Relaxed structures: Sn2GeSi5

One point defect at a time was put into Sn2GeSi5: Si-on-Ge antisite; Sn-on-Ge antisite; Sn vacancy (site 1 of 2). The perfect cell has 32 atoms. Its lattice was held, and the atoms relaxed.

Sn2GeSi5 (R3m), relaxed in r2SCAN (VASP):
{"group": "R3m", "cell": {"a": 4.067, "c": 39.971}, "sites": [["Ge", "3a", 0, 0, 0.0597], ["Si", "3a", 0, 0, 0.1197], ["Si", "3a", 0, 0, 0.3152], ["Si", "3a", 0, 0, 0.3741], ["Si", "3a", 0, 0, 0.6307], ["Si", "3a", 0, 0, 0.8749], ["Sn", "3a", 0, 0, 0.5655], ["Sn", "3a", 0, 0, 0.8102]]}

Sn2GeSi5 (R3m), relaxed in PBEsol (VASP):
{"group": "R3m", "cell": {"a": 4.058, "c": 39.876}, "sites": [["Ge", "3a", 0, 0, 0.9405], ["Si", "3a", 0, 0, 0.1251], ["Si", "3a", 0, 0, 0.3691], ["Si", "3a", 0, 0, 0.6259], ["Si", "3a", 0, 0, 0.6849], ["Si", "3a", 0, 0, 0.8804], ["Sn", "3a", 0, 0, 0.1897], ["Sn", "3a", 0, 0, 0.4343]]}

A neutral Si-on-Ge antisite in Sn2GeSi5 (R3m), 32-atom cell, relaxed in r2SCAN (VASP):
{"group": "R3m", "cell": {"a": 8.134, "c": 39.971}, "sites": [["Ge", "9b", 0.0001, 0.5001, 0.5597], ["Si", "3a", 0, 0, 0.1309], ["Si", "3a", 0, 0, 0.3749], ["Si", "3a", 0, 0, 0.5597], ["Si", "3a", 0, 0, 0.6186], ["Si", "3a", 0, 0, 0.8152], ["Si", "3a", 0, 0, 0.8741], ["Si", "9b", 0.0001, 0.5, 0.6197], ["Si", "9b", 0.0004, 0.5002, 0.3748], ["Si", "9b", 0.1667, 0.3334, 0.4641], ["Si", "9b", 0.167, 0.334, 0.1487], ["Si", "9b", 0.1687, 0.3374, 0.2077], ["Sn", "3a", 0, 0, 0.0655], ["Sn", "3a", 0, 0, 0.3102], ["Sn", "9b", 0.0009, 0.5005, 0.31], ["Sn", "9b", 0.1667, 0.3334, 0.3989]]}

A neutral Si-on-Ge antisite in Sn2GeSi5 (R3m), 32-atom cell, relaxed in PBEsol (VASP):
{"group": "R3m", "cell": {"a": 8.117, "c": 39.876}, "sites": [["Ge", "9b", 0.1667, 0.3334, 0.7738], ["Si", "3a", 0, 0, 0.1258], ["Si", "3a", 0, 0, 0.1849], ["Si", "3a", 0, 0, 0.3815], ["Si", "3a", 0, 0, 0.4405], ["Si", "3a", 0, 0, 0.625], ["Si", "3a", 0, 0, 0.8689], ["Si", "9b", 0, 0.5, 0.8691], ["Si", "9b", 0.0006, 0.5003, 0.1848], ["Si", "9b", 0.0041, 0.5021, 0.1257], ["Si", "9b", 0.1667, 0.3334, 0.7137], ["Si", "9b", 0.1669, 0.3337, 0.9585], ["Sn", "3a", 0, 0, 0.6897], ["Sn", "3a", 0, 0, 0.9343], ["Sn", "9b", 0.0001, 0.5, 0.9343], ["Sn", "9b", 0.1672, 0.3343, 0.0232]]}

A neutral Sn-on-Ge antisite in Sn2GeSi5 (R3m), 32-atom cell, relaxed in r2SCAN (VASP):
{"group": "R3m", "cell": {"a": 8.134, "c": 39.971}, "sites": [["Ge", "9b", 0.1669, 0.3338, 0.8928], ["Si", "3a", 0, 0, 0.1299], ["Si", "3a", 0, 0, 0.3749], ["Si", "3a", 0, 0, 0.6237], ["Si", "3a", 0, 0, 0.8149], ["Si", "3a", 0, 0, 0.8737], ["Si", "9b", 0.0001, 0.5001, 0.1306], ["Si", "9b", 0.0025, 0.5012, 0.8145], ["Si", "9b", 0.0129, 0.5064, 0.8731], ["Si", "9b", 0.1669, 0.3338, 0.9529], ["Si", "9b", 0.1674, 0.3349, 0.7087], ["Sn", "3a", 0, 0, 0.0657], ["Sn", "3a", 0, 0, 0.3102], ["Sn", "3a", 0, 0, 0.5601], ["Sn", "9b", 0.0001, 0.5001, 0.0655], ["Sn", "9b", 0.1687, 0.3374, 0.6443]]}

A neutral Sn-on-Ge antisite in Sn2GeSi5 (R3m), 32-atom cell, relaxed in PBEsol (VASP):
{"group": "R3m", "cell": {"a": 8.117, "c": 39.876}, "sites": [["Ge", "9b", 0.0002, 0.5001, 0.4407], ["Si", "3a", 0, 0, 0.1263], ["Si", "3a", 0, 0, 0.1853], ["Si", "3a", 0, 0, 0.3764], ["Si", "3a", 0, 0, 0.6251], ["Si", "3a", 0, 0, 0.87], ["Si", "9b", 0.0005, 0.5003, 0.3806], ["Si", "9b", 0.0016, 0.5008, 0.6247], ["Si", "9b", 0.1667, 0.3335, 0.2026], ["Si", "9b", 0.1678, 0.3356, 0.5189], ["Si", "9b", 0.1732, 0.3463, 0.4602], ["Sn", "3a", 0, 0, 0.44], ["Sn", "3a", 0, 0, 0.6897], ["Sn", "3a", 0, 0, 0.9341], ["Sn", "9b", 0.0044, 0.5022, 0.689], ["Sn", "9b", 0.1667, 0.3335, 0.2677]]}

A neutral Sn vacancy (site 1 of 2) in Sn2GeSi5 (R3m), 32-atom cell, relaxed in r2SCAN (VASP):
31
Lattice="4.0671 7.0444 0 4.0671 -7.0444 0 -4.0671 2.3481 -13.3236" pbc="T T T"
Si -0.006 -0.091 -12.572
Si -2.047 3.426 -12.59
Si 2.036 3.426 -12.592
Si -0.006 6.963 -12.587
Si -0.006 -2.439 -11.867
Si -0.007 4.613 -11.872
Si -2.028 1.092 -11.844
Si 2.016 1.092 -11.845
Sn -0.007 -2.402 -9.25
Sn -2.003 1.131 -9.202
Sn 1.989 1.131 -9.203
Sn -0.012 4.689 -9.211
Si 4.06 2.283 -8.302
Si 1.991 -1.215 -8.207
Si 2.056 5.825 -8.216
Si -0.007 2.362 -8.134
Si -0.007 2.627 -5.793
Sn 4.064 2.203 -5.721
Sn 1.797 -1.191 -5.581
Sn 2.231 5.837 -5.593
Si 2.095 -3.663 -4.795
Si 4.056 -0.16 -4.762
Si 1.96 3.371 -4.794
Ge 0 -0.145 -2.561
Ge 2.05 -3.659 -2.375
Ge 4.063 -0.097 -2.361
Ge 2.008 3.387 -2.374
Si 4.063 4.592 -1.664
Si 4.062 -2.451 -1.608
Si 1.993 1.032 -1.646
Si 6.136 1.031 -1.649

A neutral Sn vacancy (site 1 of 2) in Sn2GeSi5 (R3m), 32-atom cell, relaxed in PBEsol (VASP):
31
Lattice="4.0584 7.0293 0 4.0584 -7.0293 0 -4.0584 2.3431 -13.292" pbc="T T T"
Si -2.041 3.417 -12.563
Si 2.034 3.417 -12.565
Si -0.004 6.951 -12.561
Si -0.003 -0.092 -12.543
Si -0.003 -2.435 -11.843
Si -2.022 1.087 -11.821
Si 2.014 1.087 -11.821
Si -0.006 4.604 -11.844
Sn -0.008 -2.396 -9.23
Sn -1.997 1.123 -9.187
Sn 1.982 1.122 -9.186
Sn -0.022 4.687 -9.178
Si 4.05 2.277 -8.278
Si 1.974 -1.208 -8.152
Si 2.052 5.813 -8.178
Si -0.008 2.356 -8.112
Si -0.007 2.566 -5.762
Sn 4.059 2.191 -5.699
Sn 2.276 5.854 -5.557
Sn 1.71 -1.141 -5.52
Si 2.09 -3.633 -4.794
Si 4.04 -0.183 -4.763
Si 1.958 3.374 -4.791
Ge 0.009 -0.15 -2.597
Ge 2.05 -3.652 -2.374
Ge 4.06 -0.096 -2.361
Ge 2.008 3.378 -2.371
Si 1.99 1.027 -1.653
Si 6.133 1.025 -1.659
Si 4.06 4.581 -1.672
Si 4.057 -2.445 -1.61
